Relaxed structures: Sr2HfTiO6

Hydrostatic pressure was applied to Sr2HfTiO6. The atoms and the lattice relaxed at each pressure.

Sr2HfTiO6 (P4/mmm), at 3 GPa, relaxed in r2SCAN (VASP):
{"group": "P4/mmm", "cell": {"a": 4.006, "c": 7.949}, "sites": [["Hf", "1d", 0.5, 0.5, 0.5], ["O", "2e", 0, 0.5, 0.5], ["O", "2f", 0, 0.5, 0], ["O", "2h", 0.5, 0.5, 0.2406], ["Sr", "2g", 0, 0, 0.239], ["Ti", "1c", 0.5, 0.5, 0]]}

Sr2HfTiO6 (P4/mmm), at 3 GPa, relaxed in PBEsol (VASP):
{"group": "P4/mmm", "cell": {"a": 3.993, "c": 7.919}, "sites": [["Hf", "1d", 0.5, 0.5, 0.5], ["O", "2e", 0, 0.5, 0.5], ["O", "2f", 0, 0.5, 0], ["O", "2h", 0.5, 0.5, 0.2404], ["Sr", "2g", 0, 0, 0.2384], ["Ti", "1c", 0.5, 0.5, 0]]}

Sr2HfTiO6 (P4/mmm), at 6 GPa, relaxed in r2SCAN (VASP):
{"group": "P4/mmm", "cell": {"a": 3.986, "c": 7.91}, "sites": [["Hf", "1d", 0.5, 0.5, 0.5], ["O", "2e", 0, 0.5, 0.5], ["O", "2f", 0, 0.5, 0], ["O", "2h", 0.5, 0.5, 0.2407], ["Sr", "2g", 0, 0, 0.2393], ["Ti", "1c", 0.5, 0.5, 0]]}

Sr2HfTiO6 (P4/mmm), at 6 GPa, relaxed in PBEsol (VASP):
{"group": "P4/mmm", "cell": {"a": 3.973, "c": 7.88}, "sites": [["Hf", "1d", 0.5, 0.5, 0.5], ["O", "2e", 0, 0.5, 0.5], ["O", "2f", 0, 0.5, 0], ["O", "2h", 0.5, 0.5, 0.2405], ["Sr", "2g", 0, 0, 0.2387], ["Ti", "1c", 0.5, 0.5, 0]]}

Sr2HfTiO6 (P4/mmm), at 12 GPa, relaxed in r2SCAN (VASP):
{"group": "P4/mmm", "cell": {"a": 3.95, "c": 7.839}, "sites": [["Hf", "1d", 0.5, 0.5, 0.5], ["O", "2e", 0, 0.5, 0.5], ["O", "2f", 0, 0.5, 0], ["O", "2h", 0.5, 0.5, 0.2408], ["Sr", "2g", 0, 0, 0.2398], ["Ti", "1c", 0.5, 0.5, 0]]}

Sr2HfTiO6 (P4/mmm), at 12 GPa, relaxed in PBEsol (VASP):
{"group": "P4/mmm", "cell": {"a": 3.936, "c": 7.808}, "sites": [["Hf", "1d", 0.5, 0.5, 0.5], ["O", "2e", 0, 0.5, 0.5], ["O", "2f", 0, 0.5, 0], ["O", "2h", 0.5, 0.5, 0.2406], ["Sr", "2g", 0, 0, 0.2392], ["Ti", "1c", 0.5, 0.5, 0]]}
